Relaxed structures: Ir2ZnB2

Biaxial strain was applied to Ir2ZnB2 in the (001) plane. Positive strain is tensile. The atoms and the rest of the lattice relaxed, so that the only stress is the imposed one.

Ir2ZnB2 (I4/mmm), -1.2% biaxial strain in the (001) plane, relaxed in PBE (VASP):
{"group": "I4/mmm", "cell": {"a": 2.953, "c": 12.892}, "sites": [["B", "4d", 0, 0.5, 0.25], ["Ir", "4e", 0, 0, 0.3714], ["Zn", "2a", 0, 0, 0]]}

Ir2ZnB2 (I4/mmm), -2.4% biaxial strain in the (001) plane, relaxed in PBE (VASP):
{"group": "I4/mmm", "cell": {"a": 2.917, "c": 13.099}, "sites": [["B", "4d", 0, 0.5, 0.25], ["Ir", "4e", 0, 0, 0.3703], ["Zn", "2a", 0, 0, 0]]}

Ir2ZnB2 (I4/mmm), -3.6% biaxial strain in the (001) plane, relaxed in PBE (VASP):
{"group": "I4/mmm", "cell": {"a": 2.881, "c": 13.375}, "sites": [["B", "4d", 0, 0.5, 0.25], ["Ir", "4e", 0, 0, 0.3685], ["Zn", "2a", 0, 0, 0]]}

Ir2ZnB2 (I4/mmm), -3.6% biaxial strain in the (001) plane, other dimensions held, relaxed in PBE (VASP):
{"group": "I4/mmm", "cell": {"a": 2.881, "c": 12.725}, "sites": [["B", "4d", 0, 0.5, 0.25], ["Ir", "4e", 0, 0, 0.3731], ["Zn", "2a", 0, 0, 0]]}
